Relaxed structures: YGa3Al2

One point defect at a time was put into YGa3Al2: Ga vacancy (14-fold site); Ga vacancy (10-fold site); Y vacancy. The perfect cell has 36 atoms. Its lattice was held, and the atoms relaxed.

YGa3Al2 (P-3m1), relaxed in r2SCAN:
{"group": "P-3m1", "cell": {"a": 4.52, "c": 6.261}, "sites": [["Al", "2d", "1/3", "2/3", 0.6901], ["Ga", "1b", 0, 0, 0.5], ["Ga", "2d", "1/3", "2/3", 0.2597], ["Y", "1a", 0, 0, 0]]}

YGa3Al2 (P-3m1), relaxed in PBEsol:
{"group": "P-3m1", "cell": {"a": 4.52, "c": 6.166}, "sites": [["Al", "2d", "1/3", "2/3", 0.6958], ["Ga", "1b", 0, 0, 0.5], ["Ga", "2d", "1/3", "2/3", 0.2561], ["Y", "1a", 0, 0, 0]]}

A neutral Ga vacancy (14-fold site) in YGa3Al2 (P-3m1), 36-atom cell, relaxed in r2SCAN:
{"group": "P-31m", "cell": {"a": 7.829, "c": 12.522}, "sites": [["Al", "6k", 0, 0.3294, 0.9064], ["Al", "6k", 0, 0.3332, 0.4049], ["Ga", "1b", 0, 0, 0.5], ["Ga", "2c", "1/3", "2/3", 0], ["Ga", "2d", "1/3", "2/3", 0.5], ["Ga", "6k", 0, 0.3327, 0.62], ["Ga", "6k", 0, 0.3342, 0.1225], ["Y", "2e", 0, 0, 0.2518], ["Y", "4h", "1/3", "2/3", 0.2514]]}

A neutral Ga vacancy (14-fold site) in YGa3Al2 (P-3m1), 36-atom cell, relaxed in PBEsol:
{"group": "P-31m", "cell": {"a": 7.829, "c": 12.331}, "sites": [["Al", "6k", 0, 0.3283, 0.9044], ["Al", "6k", 0, 0.333, 0.4017], ["Ga", "1b", 0, 0, 0.5], ["Ga", "2c", "1/3", "2/3", 0], ["Ga", "2d", "1/3", "2/3", 0.5], ["Ga", "6k", 0, 0.3325, 0.622], ["Ga", "6k", 0, 0.3348, 0.1243], ["Y", "2e", 0, 0, 0.2509], ["Y", "4h", "1/3", "2/3", 0.2511]]}

A neutral Ga vacancy (10-fold site) in YGa3Al2 (P-3m1), 36-atom cell, relaxed in r2SCAN:
{"group": "P31m", "cell": {"a": 7.829, "c": 12.522}, "sites": [["Al", "1a", 0, 0, 0.3093], ["Al", "1a", 0, 0, 0.8452], ["Al", "2b", "1/3", "2/3", 0.3517], ["Al", "2b", "1/3", "2/3", 0.8453], ["Al", "3c", 0, 0.6694, 0.6567], ["Al", "3c", 0, 0.7029, 0.1546], ["Ga", "1a", 0, 0, 0.6286], ["Ga", "2b", "1/3", "2/3", 0.1364], ["Ga", "2b", "1/3", "2/3", 0.6307], ["Ga", "3c", 0, 0.3338, 0.751], ["Ga", "3c", 0, 0.3653, 0.2464], ["Ga", "3c", 0, 0.6722, 0.875], ["Ga", "3c", 0, 0.6753, 0.3699], ["Y", "3c", 0, 0.3346, 0.4997], ["Y", "3c", 0, 0.3473, 0.0005]]}

A neutral Ga vacancy (10-fold site) in YGa3Al2 (P-3m1), 36-atom cell, relaxed in PBEsol:
{"group": "P31m", "cell": {"a": 7.829, "c": 12.331}, "sites": [["Al", "1a", 0, 0, 0.3197], ["Al", "1a", 0, 0, 0.85], ["Al", "2b", "1/3", "2/3", 0.3537], ["Al", "2b", "1/3", "2/3", 0.8476], ["Al", "3c", 0, 0.6685, 0.6526], ["Al", "3c", 0, 0.7039, 0.1511], ["Ga", "1a", 0, 0, 0.6278], ["Ga", "2b", "1/3", "2/3", 0.1342], ["Ga", "2b", "1/3", "2/3", 0.6285], ["Ga", "3c", 0, 0.3316, 0.7507], ["Ga", "3c", 0, 0.3612, 0.2458], ["Ga", "3c", 0, 0.6716, 0.8771], ["Ga", "3c", 0, 0.6733, 0.3724], ["Y", "3c", 0, 0.3339, 0.4995], ["Y", "3c", 0, 0.3457, 0.9999]]}

A neutral Y vacancy in YGa3Al2 (P-3m1), 36-atom cell, relaxed in r2SCAN:
{"group": "P-31m", "cell": {"a": 7.829, "c": 12.522}, "sites": [["Al", "6k", 0, 0.3308, 0.6599], ["Al", "6k", 0, 0.3421, 0.1503], ["Ga", "2e", 0, 0, 0.2342], ["Ga", "4h", "1/3", "2/3", 0.247], ["Ga", "6k", 0, 0.3138, 0.8866], ["Ga", "6k", 0, 0.3354, 0.3689], ["Y", "1b", 0, 0, 0.5], ["Y", "2c", "1/3", "2/3", 0], ["Y", "2d", "1/3", "2/3", 0.5]]}

A neutral Y vacancy in YGa3Al2 (P-3m1), 36-atom cell, relaxed in PBEsol:
{"group": "P-31m", "cell": {"a": 7.829, "c": 12.331}, "sites": [["Al", "6k", 0, 0.3305, 0.6576], ["Al", "6k", 0, 0.3458, 0.1491], ["Ga", "2e", 0, 0, 0.2326], ["Ga", "4h", "1/3", "2/3", 0.2467], ["Ga", "6k", 0, 0.3093, 0.8926], ["Ga", "6k", 0, 0.3356, 0.3716], ["Y", "1b", 0, 0, 0.5], ["Y", "2c", "1/3", "2/3", 0], ["Y", "2d", "1/3", "2/3", 0.5]]}
